Relaxed structures: Y2PdNiBi2

In Y2PdNiBi2, one Ni atom in 4 was replaced by Co, Cu or Au. All runs used one cell of 24 atoms, in which the atoms and the lattice relaxed.

Y2PdNiBi2 (R3m), relaxed in r2SCAN (VASP):
{"group": "R3m", "cell": {"a": 4.649, "c": 22.785}, "sites": [["Bi", "3a", 0, 0, 0.5027], ["Bi", "3a", 0, 0, 0.9968], ["Ni", "3a", 0, 0, 0.8746], ["Pd", "3a", 0, 0, 0.3757], ["Y", "3a", 0, 0, 0.2484], ["Y", "3a", 0, 0, 0.7519]]}

Co substituting for Ni in Y2PdNiBi2 (R3m), 1 in 4, relaxed in r2SCAN (VASP):
{"group": "R3m", "cell": {"a": 9.283, "c": 22.831}, "sites": [["Bi", "3a", 0, 0, 0.505], ["Bi", "3a", 0, 0, 0.9974], ["Bi", "9b", 0.1667, 0.3334, 0.837], ["Bi", "9b", 0.1682, 0.3364, 0.3305], ["Co", "3a", 0, 0, 0.625], ["Ni", "9b", 0.1674, 0.3347, 0.9588], ["Pd", "3a", 0, 0, 0.1245], ["Pd", "9b", 0.001, 0.5005, 0.1242], ["Y", "3a", 0, 0, 0.2522], ["Y", "3a", 0, 0, 0.7462], ["Y", "9b", 0.0018, 0.5009, 0.2521], ["Y", "9b", 0.1671, 0.3342, 0.0807]]}

Co substituting for Ni in Y2PdNiBi2 (R3m), 1 in 4, relaxed in PBEsol (GPAW):
{"group": "R3m", "cell": {"a": 9.189, "c": 22.611}, "sites": [["Bi", "3a", 0, 0, 0.5049], ["Bi", "3a", 0, 0, 0.9975], ["Bi", "9b", 0.1667, 0.3335, 0.8369], ["Bi", "9b", 0.1683, 0.3367, 0.3304], ["Co", "3a", 0, 0, 0.625], ["Ni", "9b", 0.1673, 0.3345, 0.9588], ["Pd", "3a", 0, 0, 0.1246], ["Pd", "9b", 0.0009, 0.5004, 0.1243], ["Y", "3a", 0, 0, 0.2523], ["Y", "3a", 0, 0, 0.7465], ["Y", "9b", 0.0012, 0.5006, 0.2521], ["Y", "9b", 0.1671, 0.3342, 0.0806]]}

Cu substituting for Ni in Y2PdNiBi2 (R3m), 1 in 4, relaxed in r2SCAN (VASP):
{"group": "R3m", "cell": {"a": 9.333, "c": 22.82}, "sites": [["Bi", "3a", 0, 0, 0.002], ["Bi", "3a", 0, 0, 0.498], ["Bi", "9b", 0.0009, 0.5005, 0.497], ["Bi", "9b", 0.1688, 0.3376, 0.3359], ["Cu", "3a", 0, 0, 0.3749], ["Ni", "9b", 0.1675, 0.335, 0.7081], ["Pd", "3a", 0, 0, 0.8756], ["Pd", "9b", 0.0007, 0.5003, 0.8755], ["Y", "3a", 0, 0, 0.2495], ["Y", "3a", 0, 0, 0.7488], ["Y", "9b", 0.0061, 0.5031, 0.7488], ["Y", "9b", 0.167, 0.334, 0.5851]]}

Cu substituting for Ni in Y2PdNiBi2 (R3m), 1 in 4, relaxed in PBEsol (GPAW):
{"group": "R3m", "cell": {"a": 9.231, "c": 22.606}, "sites": [["Bi", "3a", 0, 0, 0.002], ["Bi", "3a", 0, 0, 0.4983], ["Bi", "9b", 0.001, 0.5005, 0.497], ["Bi", "9b", 0.1688, 0.3376, 0.3356], ["Cu", "3a", 0, 0, 0.3752], ["Ni", "9b", 0.1673, 0.3345, 0.7082], ["Pd", "3a", 0, 0, 0.8755], ["Pd", "9b", 0.0007, 0.5004, 0.8754], ["Y", "3a", 0, 0, 0.2499], ["Y", "3a", 0, 0, 0.7488], ["Y", "9b", 0.0057, 0.5029, 0.7487], ["Y", "9b", 0.1671, 0.3342, 0.5852]]}

Au substituting for Ni in Y2PdNiBi2 (R3m), 1 in 4, relaxed in r2SCAN (VASP):
{"group": "R3m", "cell": {"a": 9.378, "c": 22.941}, "sites": [["Au", "3a", 0, 0, 0.3743], ["Bi", "3a", 0, 0, 0.0023], ["Bi", "3a", 0, 0, 0.5024], ["Bi", "9b", 0.0004, 0.5002, 0.4969], ["Bi", "9b", 0.1746, 0.3492, 0.3347], ["Ni", "9b", 0.1671, 0.3343, 0.7081], ["Pd", "3a", 0, 0, 0.876], ["Pd", "9b", 0.0014, 0.5007, 0.8753], ["Y", "3a", 0, 0, 0.2484], ["Y", "3a", 0, 0, 0.7502], ["Y", "9b", 0.0069, 0.5035, 0.7489], ["Y", "9b", 0.1678, 0.3355, 0.5848]]}

Au substituting for Ni in Y2PdNiBi2 (R3m), 1 in 4, relaxed in PBEsol (GPAW):
{"group": "R3m", "cell": {"a": 9.282, "c": 22.713}, "sites": [["Au", "3a", 0, 0, 0.3744], ["Bi", "3a", 0, 0, 0.0022], ["Bi", "3a", 0, 0, 0.5025], ["Bi", "9b", 0.0006, 0.5003, 0.497], ["Bi", "9b", 0.1744, 0.3488, 0.3346], ["Ni", "9b", 0.1672, 0.3344, 0.7082], ["Pd", "3a", 0, 0, 0.8758], ["Pd", "9b", 0.0012, 0.5006, 0.8752], ["Y", "3a", 0, 0, 0.2483], ["Y", "3a", 0, 0, 0.75], ["Y", "9b", 0.0075, 0.5038, 0.7489], ["Y", "9b", 0.1678, 0.3355, 0.5849]]}
